Relaxed structures: Ni2Cu5

Films of Ni2Cu5 with (100) faces were cut to different thicknesses. Each has the bulk's composition, and bare surfaces. Indices refer to the conventional cell of the ordered crystal (C2/m). On the cubic axes of the simpler crystal in which Ni and Cu aren't told apart, (100) is of the type {310}. The in-plane lattice was held at the bulk's, and all atoms relaxed.

The (100) surface of Ni2Cu5 (C2/m), 4.0 Å film, relaxed in PBE (GPAW):
7
Lattice="3.6095 0 0 0 5.7037 0 0 0 16.3819" pbc="T T F"
Cu 1.805 1.604 6.633
Ni 0 0.043 7.195
Cu 1.805 4.038 7.497
Cu 0 2.272 8.191
Cu 1.805 0.507 8.885
Ni 0 4.502 9.187
Cu 1.805 2.94 9.748

The (100) surface of Ni2Cu5 (C2/m), 7.9 Å film, relaxed in PBE (GPAW):
14
Lattice="3.6095 0 0 0 5.7037 0 0 0 20.3437" pbc="T T F"
Cu 1.805 1.587 6.565
Ni 0 0.009 7.207
Cu 1.805 4.017 7.56
Cu 0 2.33 8.106
Cu 1.805 0.538 8.797
Ni 0 4.538 9.317
Cu 1.805 2.857 9.872
Cu 0 1.107 10.472
Ni 1.805 5.13 11.026
Cu 0 3.426 11.547
Cu 1.805 1.634 12.237
Cu 0 5.651 12.784
Ni 1.805 3.956 13.137
Cu 0 2.377 13.778

The (100) surface of Ni2Cu5 (C2/m), 11.9 Å film, relaxed in PBE (GPAW):
21
Lattice="3.6095 0 0 0 5.7037 0 0 0 24.3054" pbc="T T F"
Cu 1.805 1.574 6.564
Ni 0 5.702 7.211
Cu 1.805 4.011 7.554
Cu 0 2.329 8.094
Cu 1.805 0.523 8.798
Ni 0 4.528 9.331
Cu 1.805 2.858 9.859
Cu 0 1.108 10.447
Ni 1.805 5.101 11.029
Cu 0 3.419 11.583
Cu 1.805 1.692 12.153
Cu 0 5.669 12.722
Ni 1.805 3.988 13.276
Cu 0 2.276 13.859
Cu 1.805 0.526 14.446
Ni 0 4.561 14.974
Cu 1.805 2.861 15.508
Cu 0 1.056 16.211
Cu 1.805 5.077 16.751
Ni 0 3.387 17.094
Cu 1.805 1.81 17.741
